MgBeSe4 (P21/c)

MgBeSe4 was derived from MgBeTe4 (P21/c; itself made from MgO2 by substitution) by replacing Te by Se.

Method
PBE: plane-wave DFT (VASP), gave the structure
HSE06@PBE: hybrid DFT (GPAW), at the PBE geometry
PET-OMAD-S: machine-learned potential, relaxed for itself
rSCAN: meta-GGA DFT (VASP), at the PBE geometry

Computing times, on virtual CPUs of a shared server
Method | k-points | One run
PBE (VASP) | 4×4×4 | not given
rSCAN (VASP) | 4×4×4 | not given
HSE06@PBE (GPAW) | 2×2×2 | 82 s on 2 CPUs
PET-OMAD-S | n/a | under 1 s on 1 CPU
One run is the wall time to compute the 12-atom cell from scratch, at fixed geometry with those k-points, plus any analysis of its bands, orbitals and charges, which differs between methods.

A machine-learned potential finds that this structure, once disturbed, distorts and gains at least 12 meV per atom. The HSE06@PBE k-mesh misses a band edge, which was reached by a step of 0.28 eV along the PBE bands. In PBE, the valence edge lies off the points of symmetry and was only roughly located, which at times puts the hole mass 10% or more off.

Structure
{"space_group": "P21/c (No. 14)", "abc_angstrom": [6.19, 6.237, 6.242], "angles": [90, 90.27, 90], "sites": [["Be", "2a", 0, 0, 0], ["Mg", "2d", 0.5, 0, 0.5], ["Se", "4e", 0.3656, 0.4049, 0.3972], ["Se", "4e", 0.0911, 0.8756, 0.3815]]}

Mg has 6 Se at 2.69 to 2.75 Å; Be has 6 Se at 2.43 to 2.57 Å.

Properties
Property | Method and value
Band gap (eV) | PBE gives 1.31, HSE06@PBE gives 2.12, rSCAN gives 1.57
Formation energy (eV/atom) | PBE gives −0.531, PET-OMAD-S gives −0.583
Volume per atom (Å³) | PBE gives 20.08, PET-OMAD-S gives 19.20
Bulk modulus (GPa) | PET-OMAD-S gives 65
Harmonic-mean hole mass (m_e) | PBE gives 0.37

In PBE the gap is nearly direct; the valence edge is mainly Se p; the conduction edge is mainly Se p.

Stability
At 0 K, PET-OMAD-S finds no imaginary vibration at the zone centre.